Relaxed structures: PdCu

In PdCu, one Cu atom in 16 was replaced by Ru or Ir. All runs used one cell of 32 atoms, in which the atoms and the lattice relaxed.

Ru substituting for Cu in PdCu (Pm-3m), 1 in 16, spin-polarized, relaxed in r2SCAN:
{"group": "Fm-3m", "cell": {"a": 11.96}, "sites": [["Cu", "4a", 0, 0, 0], ["Cu", "8c", 0.25, 0.25, 0.25], ["Cu", "24d", 0, 0.25, 0.25], ["Cu", "24e", 0, 0, 0.2503], ["Pd", "32f", 0.1249, 0.1249, 0.1249], ["Pd", "32f", 0.1267, 0.1267, 0.3733], ["Ru", "4b", 0, 0, 0.5]]}

Ru substituting for Cu in PdCu (Pm-3m), 1 in 16, spin-polarized, relaxed in PBEsol:
{"group": "Fm-3m", "cell": {"a": 11.879}, "sites": [["Cu", "4a", 0, 0, 0], ["Cu", "8c", 0.25, 0.25, 0.25], ["Cu", "24d", 0, 0.25, 0.25], ["Cu", "24e", 0, 0, 0.2509], ["Pd", "32f", 0.1249, 0.1249, 0.1249], ["Pd", "32f", 0.1265, 0.1265, 0.3735], ["Ru", "4b", 0, 0, 0.5]]}

Ir substituting for Cu in PdCu (Pm-3m), 1 in 16, relaxed in r2SCAN:
{"group": "Fm-3m", "cell": {"a": 11.952}, "sites": [["Cu", "4a", 0, 0, 0], ["Cu", "8c", 0.25, 0.25, 0.25], ["Cu", "24d", 0, 0.25, 0.25], ["Cu", "24e", 0, 0, 0.2513], ["Ir", "4b", 0, 0, 0.5], ["Pd", "32f", 0.1249, 0.1249, 0.1249], ["Pd", "32f", 0.1268, 0.1268, 0.3732]]}

Ir substituting for Cu in PdCu (Pm-3m), 1 in 16, relaxed in PBEsol:
{"group": "Fm-3m", "cell": {"a": 11.881}, "sites": [["Cu", "4a", 0, 0, 0], ["Cu", "8c", 0.25, 0.25, 0.25], ["Cu", "24d", 0, 0.25, 0.25], ["Cu", "24e", 0, 0, 0.2515], ["Ir", "4b", 0, 0, 0.5], ["Pd", "32f", 0.1249, 0.1249, 0.1249], ["Pd", "32f", 0.1268, 0.1268, 0.3732]]}
